Y2AlGaO4S2 (I4mm)

This crystal was modelled from YAlO2S (P4mm) by replacing 50% of the Al by Ga in an ordered pattern.

HSE06: hybrid DFT (our DFT code), gave the structure
r2SCAN: meta-GGA DFT (our DFT code), relaxed for itself
RPA@r2SCAN: random-phase approximation (VASP), at the HSE06 geometry

Computing times, on virtual CPUs of a shared AMD EPYC server
Method | k-points | One run
HSE06 (our DFT code) | 6×6×6 | 72 s on 4 CPUs
r2SCAN (our DFT code) | 6×6×6 | 39 s on 1 CPU
r2SCAN+rVV10 (our DFT code) | 6×6×6 | 39 s on 1 CPU
RS-DDH (our DFT code) | 3×3×3 | 48 s on 1 CPU
RPA@r2SCAN (VASP) | n/a | not given
HSE06+BSE (VASP) | 6×6×6 | not given
One run is the wall time to compute the 10-atom cell from scratch, at fixed geometry with those k-points, plus any analysis of its bands, orbitals and charges, which differs between methods. One run of RS-DDH (our DFT code) leaves out the run for its permittivity. The time of a method with +BSE in its name includes its semilocal bands and screening, but not the run whose gap it borrows. The RPA's time for a cell covers about twenty starts of its program, on the primitive cell and several k-meshes, which count as one run.

The formation energy's elemental references include the S8 molecule. The RPA's numerical error is about 5 meV per atom in a crystal with a clear gap and 15 in one without, or at times three times that, so it doesn't resolve smaller differences.

{"space_group": "I4mm (No. 107)", "abc_angstrom": [5.206, 5.206, 11.033], "angles": [90, 90, 90], "sites": [["O", "8c", 0.2545, 0.2545, 0.1233], ["Ga", "2a", 0, 0, 0.1814], ["Al", "2a", 0, 0, 0.6738], ["S", "2a", 0, 0, 0.3851], ["S", "2a", 0, 0, 0.8817], ["Y", "4b", 0, 0.5, 0.0047]]}

Property | Method and value
Band gap (eV) | HSE06 gives 3.77, r2SCAN gives 3.09
Formation energy (eV/atom) | HSE06 gives −2.705, r2SCAN gives −2.827, RPA@r2SCAN gives −2.891
Volume per atom (Å³) | HSE06 gives 14.95, r2SCAN gives 15.00
Harmonic-mean electron mass (m_e) | r2SCAN gives 0.330
Harmonic-mean hole mass (m_e) | r2SCAN gives 0.81

In HSE06 the gap is direct in this ordered cell. Excitons were added by the Bethe-Salpeter equation (HSE06+BSE, in VASP), on r2SCAN bands moved rigidly to the gap of HSE06. The equation's k-mesh and limited bands can put its refractive index 5% off, or 10% near the absorption edge. HSE06's gap is often 1 to 3 eV too narrow in a wide-gap crystal, and about 1 eV in a thin film, which puts the excitons too low by as much, and an index up to 15% too high. In HSE06+BSE, the mean refractive index at 589 nm is 2.22.

At 0 K, HSE06 finds no imaginary vibration at the zone centre. In RPA@r2SCAN (VASP), at the HSE06 geometry, this crystal's energy of mixing from YAlO2S and YGaO2S in the P4mm structure is 2.4 meV/atom.